Relaxed structures: PtPdNi2Si4

In PtPdNi2Si4, every Pd atom was replaced by Co, Ru, Ir or Au. Each began in the structure of PtPdNi2Si4, and the atoms and the lattice relaxed within its symmetry.

PtCoNi2Si4 (Pm), relaxed in PBEsol (VASP):
{"group": "Pm", "cell": {"a": 5.179, "b": 3.38, "c": 5.702, "beta": 90.44}, "sites": [["Co", "1a", 0.0105, 0, 0.8074], ["Ni", "1a", 0.5065, 0, 0.6951], ["Ni", "1b", 0.9955, 0.5, 0.1868], ["Pt", "1b", 0.4963, 0.5, 0.3112], ["Si", "1a", 0.1631, 0, 0.4286], ["Si", "1a", 0.6938, 0, 0.0669], ["Si", "1b", 0.3053, 0.5, 0.9027], ["Si", "1b", 0.8288, 0.5, 0.6013]]}

PtRuNi2Si4 (Pm), relaxed in PBEsol (VASP):
{"group": "Pm", "cell": {"a": 5.488, "b": 3.151, "c": 6.027, "beta": 90.06}, "sites": [["Ni", "1a", 0.5051, 0, 0.6957], ["Ni", "1b", 0.9978, 0.5, 0.1962], ["Pt", "1b", 0.4938, 0.5, 0.3099], ["Ru", "1a", 0.0073, 0, 0.811], ["Si", "1a", 0.1683, 0, 0.4346], ["Si", "1a", 0.6893, 0, 0.0614], ["Si", "1b", 0.3184, 0.5, 0.9251], ["Si", "1b", 0.82, 0.5, 0.5661]]}

PtCoNi2Si4 (Pm), held on the lattice of PtPdNi2Si4, relaxed in PBEsol (VASP):
{"group": "Pm", "cell": {"a": 5.357, "b": 3.436, "c": 5.803, "beta": 90.03}, "sites": [["Co", "1a", 0.0066, 0, 0.1951], ["Ni", "1a", 0.5028, 0, 0.3025], ["Ni", "1b", 0.9985, 0.5, 0.8111], ["Pt", "1b", 0.4999, 0.5, 0.6901], ["Si", "1a", 0.169, 0, 0.5704], ["Si", "1a", 0.6953, 0, 0.933], ["Si", "1b", 0.301, 0.5, 0.0955], ["Si", "1b", 0.8268, 0.5, 0.4022]]}
